Crystal record: Ba3VCr2O9 (P63/mmc)

The starting structure is that of Ba3Cr2MoO9 (P63/mmc), with Mo replaced by V.

Method
VASP relaxed the atoms and the lattice in PBE+U, with PBE PAW potentials (O, V_pv, Cr_pv, Ba_sv_GW), a 520 eV cutoff, Gaussian smearing of 0.05 eV, U = 3.25 eV on V d, U = 3.7 eV on Cr d and 5×5×2 k-points along the computed cell's own vectors. r2SCAN was run once at that geometry, with no U, from the same starting spins. Its potential for Cr has the 3p shell in the core. The spins are collinear and spin–orbit coupling is left out, so no moment has an orbital part. An atom's moment is the part within a sphere round it, so the atoms' moments needn't add up to the cell's. In a test, such moments on V to Ni lay typically 0.2 to 0.4 μB from measured ordered moments. In a test, a search of spin orders like the one below ended with antiparallel spins for three in four known antiferromagnets, and with parallel ones for seven in eight ferromagnets.

Computing times, on virtual CPUs of a shared Intel Xeon server
Method | k-points | Work | Runs | Total CPU time
PBE+U (VASP) | 5×5×2 | 1 cell of 30 atoms, relaxed | 5 | 8.6 h
r2SCAN (VASP) | 5×5×2 | 1 cell of 30 atoms, fixed geometry | 1 | 97 min
A total includes any relaxation, mostly from another method's geometry, and further runs for band edges, spin states, other properties or references, whose cells and meshes can differ.

A machine-learned potential finds that the relaxed structure, once disturbed, distorts and gains about 5 meV per atom or more. In a metal, r2SCAN tends to overstate moments. The PBE+U formation energy is against the pure elements, each relaxed by the same method but with no U on V or Cr. It includes the fitted corrections of Wang et al. (2021) that the Materials Project uses: −0.687 eV for each O, −1.700 eV for each V and −1.999 eV for each Cr. In a test on known compounds, such values lay typically 0.05 eV per atom from measured enthalpies, and over 0.18 in one case of ten. It doesn't show whether the crystal is stable against other compounds.

Results
Net spin moment of the 30-atom cell: PBE+U gives 10.00 μB, r2SCAN gives 10.00 μB
Formation energy: PBE+U gives −2.719 eV/atom
Volume: PBE+U gives 13.11 Å³ per atom

In PBE+U the state given has parallel spins, and no gap or one of under 0.1 eV. Its spins started with sizes of 3 μB on V and 4 μB on Cr. The crystal was first relaxed from a start with parallel spins, and two other patterns of signs were then tried at that geometry. The first state is the one given. The nearest other had antiparallel spins that cancel, and lay 101 meV per atom of Cr above it. An order that wasn't tried may lie lower. The relaxation kept the symmetry of the atoms and their starting spins. Any distortions of under 0.02 Å were then averaged out.

Structure
The crystal is hexagonal (P63/mmc). Its 30-atom cell in JSON:
{"lattice_angstrom": [[5.6954, 0.0, 0.0], [-2.8477, 4.9324, 0.0], [0.0, 0.0, 13.995]], "species": ["O", "O", "O", "O", "O", "O", "O", "O", "O", "O", "O", "O", "O", "O", "O", "O", "O", "O", "V", "V", "Cr", "Cr", "Cr", "Cr", "Ba", "Ba", "Ba", "Ba", "Ba", "Ba"], "fractional": [[0.4827, 0.9655, 0.75], [0.4827, 0.5173, 0.75], [0.0345, 0.5173, 0.75], [0.5173, 0.0345, 0.25], [0.5173, 0.4827, 0.25], [0.9655, 0.4827, 0.25], [0.8394, 0.6788, 0.422], [0.8394, 0.1606, 0.422], [0.3212, 0.1606, 0.422], [0.1606, 0.3212, 0.578], [0.1606, 0.8394, 0.578], [0.6788, 0.8394, 0.578], [0.1606, 0.3212, 0.922], [0.1606, 0.8394, 0.922], [0.6788, 0.8394, 0.922], [0.8394, 0.6788, 0.078], [0.8394, 0.1606, 0.078], [0.3212, 0.1606, 0.078], [0.0, 0.0, 0.5], [0.0, 0.0, 0.0], [0.3333, 0.6667, 0.6566], [0.6667, 0.3333, 0.1566], [0.6667, 0.3333, 0.3434], [0.3333, 0.6667, 0.8434], [0.0, 0.0, 0.75], [0.0, 0.0, 0.25], [0.6667, 0.3333, 0.5934], [0.3333, 0.6667, 0.4066], [0.3333, 0.6667, 0.0934], [0.6667, 0.3333, 0.9066]]}

Spin moments in μB, in the same order of atoms:
PBE+U: −0.12 −0.12 −0.12 −0.12 −0.12 −0.12 −0.04 −0.04 −0.04 −0.04 −0.04 −0.04 −0.04 −0.04 −0.04 −0.04 −0.04 −0.04 0.16 0.16 2.67 2.67 2.67 2.67 −0.01 −0.01 0.00 0.00 0.00 0.00
r2SCAN: −0.07 −0.07 −0.07 −0.07 −0.07 −0.07 −0.01 −0.01 −0.01 −0.01 −0.01 −0.01 −0.01 −0.01 −0.01 −0.01 −0.01 −0.01 0.23 0.23 2.47 2.47 2.47 2.47 0.00 0.00 0.00 0.00 0.00 0.00